Relaxed structures: SnSe

In SnSe, a fraction x of the Sn atoms was replaced by Mg. Every composition used one cell of 8 atoms with 4 of these sites, and the atoms and the lattice relaxed.

MgSn3Se4 (Pm-3m), unstable to distortion according to a learned potential, relaxed in WC (SIESTA):
{"group": "Pm-3m", "cell": {"a": 5.91}, "sites": [["Mg", "1a", 0, 0, 0], ["Se", "1b", 0.5, 0.5, 0.5], ["Se", "3d", 0, 0, 0.5], ["Sn", "3c", 0, 0.5, 0.5]]}

MgSnSe2 (P4/mmm), relaxed in PBE (VASP):
{"group": "P4/mmm", "cell": {"a": 4.122, "c": 5.828}, "sites": [["Mg", "1a", 0, 0, 0], ["Se", "1b", 0, 0, 0.5], ["Se", "1c", 0.5, 0.5, 0], ["Sn", "1d", 0.5, 0.5, 0.5]]}

MgSnSe2 (P4/mmm), relaxed in revTPSS (VASP):
{"group": "P4/mmm", "cell": {"a": 4.087, "c": 5.772}, "sites": [["Mg", "1a", 0, 0, 0], ["Se", "1b", 0, 0, 0.5], ["Se", "1c", 0.5, 0.5, 0], ["Sn", "1d", 0.5, 0.5, 0.5]]}

Mg3SnSe4 (Pm-3m), relaxed in WC (SIESTA):
{"group": "Pm-3m", "cell": {"a": 5.662}, "sites": [["Mg", "3d", 0, 0, 0.5], ["Se", "1a", 0, 0, 0], ["Se", "3c", 0, 0.5, 0.5], ["Sn", "1b", 0.5, 0.5, 0.5]]}

MgSe (Fm-3m), relaxed in WC (SIESTA):
{"group": "Fm-3m", "cell": {"a": 5.496}, "sites": [["Mg", "4a", 0, 0, 0], ["Se", "4b", 0, 0, 0.5]]}
